Relaxed structures: MnZnO2

Biaxial strain was applied to MnZnO2 in the (001) plane. Positive strain is tensile. Indices refer to the conventional cell of the ordered crystal (Pmc21). On the hexagonal axes of the simpler crystal in which Mn and Zn aren't told apart, (001) is of the type {0001}. The atoms and the rest of the lattice relaxed, so that the only stress is the imposed one.

MnZnO2 (Pmc21), spin-polarized, relaxed in PBE (VASP):
{"group": "Pmc2_1", "cell": {"a": 3.336, "b": 5.789, "c": 5.392}, "sites": [["Mn", "2a", 0, 0.3291, 0.999], ["O", "2a", 0, 0.3307, 0.6145], ["O", "2b", 0.5, 0.1589, 0.1265], ["Zn", "2b", 0.5, 0.1667, 0.4994]]}

MnZnO2 (Pmc21), -1% biaxial strain in the (001) plane, spin-polarized, relaxed in PBE (VASP):
{"group": "Pmc2_1", "cell": {"a": 3.303, "b": 5.731, "c": 5.451}, "sites": [["Mn", "2a", 0, 0.3288, 0.9955], ["O", "2a", 0, 0.3311, 0.6166], ["O", "2b", 0.5, 0.1593, 0.1297], ["Zn", "2b", 0.5, 0.1666, 0.4975]]}

MnZnO2 (Pmc21), -2% biaxial strain in the (001) plane, spin-polarized, relaxed in PBE (VASP):
{"group": "Pmc2_1", "cell": {"a": 3.27, "b": 5.673, "c": 5.51}, "sites": [["Mn", "2a", 0, 0.3283, 0.9919], ["O", "2a", 0, 0.3316, 0.6187], ["O", "2b", 0.5, 0.1598, 0.133], ["Zn", "2b", 0.5, 0.1664, 0.4958]]}

MnZnO2 (Pmc21), -3% biaxial strain in the (001) plane, spin-polarized, relaxed in PBE (VASP):
{"group": "Pmc2_1", "cell": {"a": 3.236, "b": 5.615, "c": 5.567}, "sites": [["Mn", "2a", 0, 0.3276, 0.9885], ["O", "2a", 0, 0.3324, 0.6208], ["O", "2b", 0.5, 0.1604, 0.1361], ["Zn", "2b", 0.5, 0.1663, 0.494]]}

MnZnO2 (Pmc21), -3% biaxial strain in the (001) plane, other dimensions held, spin-polarized, relaxed in PBE (VASP):
{"group": "Pmc2_1", "cell": {"a": 3.236, "b": 5.615, "c": 5.392}, "sites": [["Mn", "2a", 0, 0.3262, 0.9927], ["O", "2a", 0, 0.3335, 0.6173], ["O", "2b", 0.5, 0.1578, 0.1324], ["Zn", "2b", 0.5, 0.1684, 0.497]]}
